Sr4SnO6 (R-3c)

The starting structure is a calculated one from the Alexandria database (agm006056223).

Method
VASP relaxed the cell in r2SCAN, with PBE PAW potentials (O, Sr_sv, Sn_d), a 520 eV cutoff, Gaussian smearing of 0.02 eV. That geometry also served for the hybrid HSE06 (VASP). A copy was also relaxed with PBEsol (VASP) and the machine-learned potential MACE-MPA-0.

Computing times, on virtual CPUs of a shared Intel Xeon server
Method | k-points | One run
r2SCAN (VASP) | 3×3×3 | 4 min on 2 CPUs
PBEsol (VASP) | 3×3×3 | 4.4 min on 1 CPU
MS2 (VASP) | 3×3×3 | 3.6 min on 6 CPUs
MN15 (VASP) | 2×2×2 | 6.1 min on 16 CPUs
HSE06 (VASP) | 2×2×2 | 3.9 min on 16 CPUs
MACE-MPA-0 | n/a | under 1 s on 1 CPU
One run is the wall time to compute the 22-atom cell from scratch, at fixed geometry with those k-points, plus any analysis of its bands, orbitals and charges, which differs between methods.

Optical values are for the mean permittivity over polarisations, from direct transitions, broadened by 0.1 eV or more, and lack excitons, local fields and phonons. They have a k-mesh of their own (6×6×6), which can leave them a few per cent off. For HSE06 they come from the transitions of r2SCAN, all moved by the difference between the direct gaps, which can jump by a few tenths of an eV where that gap changes its k-point or its bands. The onset of absorption is not the band gap. In tests on known crystals, it was typically 23% too low in PBEsol and 8% too low in r2SCAN, but 9% too high with the hybrid HSE06. In tests on transparent crystals, the index at 589 nm was typically 11% too high in PBEsol and 6% too high in r2SCAN, and 3 or 4% off with the hybrid HSE06. In tests on known crystals, the index and extinction at 193 nm were typically 0.1 off, and at times 0.6. A method whose gap is too narrow can find absorption in a crystal that is really transparent at that wavelength.

Structure
The crystal is trigonal, R-3c (No. 167, hexagonal axes), with a = 9.912 Å, c = 12.070 Å. Its sites are O 36f (0.1852, 0.0275, 0.1013); Sr 6a (0, 0, 1/4), 18e (0, 0.3598, 1/4); Sn 6b (0, 0, 0). Sn has 6 O at 2.11 Å.

Stability
At 0 K, MACE-MPA-0 finds no imaginary vibration at the zone centre.

Properties
Property | r2SCAN | HSE06 | PBEsol | MACE-MPA-0
Band gap (eV) | 3.69 | 4.65 | 3.05 | n/a
Formation energy (eV/atom) | −2.773 | n/a | −2.611 | −2.638
Volume per atom (Å³) | 15.56 | n/a | 15.29 | 16.01
Onset of strong absorption (10 per μm), in eV | 4.89 | 5.75 | 4.32 | n/a
Reflectance at 589 nm (%) | 10.5 | 9.3 | 12.8 | n/a
Refractive index at 589 nm | 1.96 | 1.88 | 2.11 | n/a
Extinction coefficient at 193 nm | 0.69 | 0.45 | 0.54 | n/a
Bulk modulus (GPa) | n/a | n/a | n/a | 89
Harmonic-mean electron mass (m_e) | 0.362 | n/a | 0.338 | n/a

In r2SCAN the valence edge is mainly O p; the conduction edge is mainly Sn s, O s and Sr s. The hybrid MN15 in the program VASP disagrees on the extinction coefficient at 193 nm, giving 0.10.